Relaxed structures: Y2TaNbO8

In Y2TaNbO8 at 12 GPa, every Y atom was replaced by Al or La. Each began in the structure of Y2TaNbO8, and the atoms and the lattice relaxed at 12 GPa within its symmetry.

La2TaNbO8 (Pnc2), at 12 GPa, relaxed in r2SCAN (VASP):
{"group": "Pnc2", "cell": {"a": 5.163, "b": 5.21, "c": 12.013}, "sites": [["La", "2a", 0, 0, 0.6358], ["La", "2b", 0.5, 0, 0.3639], ["Nb", "2a", 0, 0, 0.9126], ["O", "4c", 0.1758, 0.1861, 0.8054], ["O", "4c", 0.2406, 0.7342, 0.4772], ["O", "4c", 0.2609, 0.2398, 0.0231], ["O", "4c", 0.3228, 0.6856, 0.6952], ["Ta", "2b", 0.5, 0, 0.086]]}

La2TaNbO8 (Pnc2), at 12 GPa, relaxed in PBEsol (VASP):
{"group": "Pnc2", "cell": {"a": 5.13, "b": 5.171, "c": 11.919}, "sites": [["La", "2a", 0, 0, 0.6359], ["La", "2b", 0.5, 0, 0.3639], ["Nb", "2a", 0, 0, 0.9128], ["O", "4c", 0.1774, 0.1862, 0.8043], ["O", "4c", 0.2403, 0.736, 0.4784], ["O", "4c", 0.2605, 0.2415, 0.0216], ["O", "4c", 0.3211, 0.6859, 0.6965], ["Ta", "2b", 0.5, 0, 0.0859]]}
